Computed properties of CuInAl (Fmmm)

The starting structure is that of Al2Cu (I4/mcm), with half of the Al replaced by In in one ordered arrangement.

How was it computed?
GPAW relaxed the cell in PBEsol, with GPAW's PBE PAW data sets, plane waves to 550 eV, Gaussian smearing of 0.1 eV. A copy was also relaxed with the machine-learned potential PET-MAD-S 1.6.

Computing times, on virtual CPUs of a shared server
Method | k-points | One run
PBEsol (GPAW) | 10×10×10 | 5 min on 4 CPUs
PET-MAD-S 1.6 | n/a | under 1 s on 1 CPU
One run is the wall time to compute the 6-atom cell from scratch, at fixed geometry with those k-points, plus any analysis of its bands, orbitals and charges, which differs between methods.

The density of states is a broadened average over interpolated bands, and can be 20% or more from the value at the Fermi level itself. PBEsol: This metal's shear constants change too much with the k-mesh or smearing to give.

Where are the atoms?
The crystal is orthorhombic (Fmmm). Its primitive cell in extended XYZ format, in Å:
6
Lattice="0 4.5113 4.4234 2.5381 0 4.4234 2.5381 4.5113 0" pbc="T T T"
Al 2.538 1.489 4.423
Al 2.538 7.533 4.423
Cu 1.269 2.256 2.212
Cu 3.807 6.767 6.635
In 2.538 4.511 3.009
In 2.538 4.511 5.838

What is known of its stability?
At 0 K, PBEsol finds no imaginary vibration at the zone centre.

What does the calculation predict?
Property | PBEsol | PET-MAD-S 1.6
Formation energy (eV/atom) | −0.038 | 0.008
Volume per atom (Å³) | 16.88 | 16.91
Bulk modulus (GPa) | 92 | 89
Density of states at E_F (states/eV per atom) | 0.36 | n/a
Highest phonon at Γ (cm⁻¹) | 246 | 247

It has no band gap in PBEsol.